Orthorhombic WCo2Pt from first principles

This crystal was modelled from WCo3 (P63/mmc) by replacing 33.3% of the Co by Pt in an ordered pattern.

How was it computed?
Structure relaxed by r2SCAN in the program VASP. Relaxed separately: PBEsol (VASP) and the machine-learned potential MACE-MPA-0.

Computing times, on virtual CPUs of a shared AMD EPYC server
Method | k-points | One run
r2SCAN (VASP) | 8×8×9 | not given
PBEsol (VASP) | 8×8×9 | not given
LAK (VASP) | 8×8×9 | not given
MACE-MPA-0 | n/a | under 1 s on 1 CPU
PBEsol+DMFT (w2dynamics) | 8×8×8 | 9.1 min on 8 CPUs
One run is the wall time to compute the 8-atom cell from scratch, at fixed geometry with those k-points, plus any analysis of its bands, orbitals and charges, which differs between methods. DMFT's k-points and times are for primitive cells, which can have fewer atoms, and one run covers its bands and all the iterations of its loop.

The properties listed below are for a state with no moment on Co. Optical values are for the mean permittivity over polarisations, from direct transitions, broadened by 0.1 eV or more, and lack excitons, local fields and phonons. They have a k-mesh of their own (12×12×14), which can leave them a few per cent off. Free electrons have Gaussian fillings of 0.2 eV here, and an assumed damping of 0.1 eV. In tests on known metals, the reflectance of orange or red light was typically 5 points off, but up to 30 in coloured ones such as copper and gold. In tests on known crystals, the index and extinction at 193 nm were typically 0.1 off, and at times 0.6. The density of states is a broadened average over interpolated bands, and can be 20% or more from the value at the Fermi level itself. A review of the runs doubts the formation energy from r2SCAN (VASP) and LAK (VASP), as a missing or small moment may come from starting with too little spin, or none.

What does the calculation predict?
Property | Method and value
Formation energy (eV/atom) | r2SCAN gives −0.027, PBEsol gives −0.206, MACE-MPA-0 gives −0.173
Volume per atom (Å³) | r2SCAN gives 12.64, PBEsol gives 12.47, MACE-MPA-0 gives 13.01
Reflectance at 589 nm (%) | r2SCAN gives 63.4, PBEsol gives 64.2
Refractive index at 589 nm | r2SCAN gives 5.31, PBEsol gives 5.17
Extinction coefficient at 193 nm | r2SCAN gives 2.39, PBEsol gives 2.35
Bulk modulus (GPa) | MACE-MPA-0 gives 288
Density of states within 0.4 eV of E_F (states/eV per atom) | r2SCAN gives 0.90, PBEsol gives 0.91

It has no band gap in r2SCAN, and the states at the Fermi level are mainly Co d. The force field EAM has no result, as it relaxes the crystal to another structure. Dynamical mean-field theory (PBEsol+DMFT in w2dynamics; U = 7.3 eV and J = 0.88 eV on Co d) describes the paramagnet at 600 K. Such results depend on U and J. The paramagnet is a Fermi liquid. It has a mass enhancement of 1.4 and no large unscreened d moment.

What is known of its stability?
At 0 K, MACE-MPA-0 finds no imaginary vibration in a supercell of 64 atoms. Its r2SCAN energy of mixing from WCo3 and WPt3 in the P63/mmc structure is −11 meV/atom.

Where are the atoms?
Orthorhombic, Cmcm (No. 63), with a = 5.405 Å, b = 8.949 Å, c = 4.182 Å
Co 8g (0.256, 0.081, 1/4)
Pt 4c (0, 0.161, 3/4)
W 4c (0, 0.350, 1/4)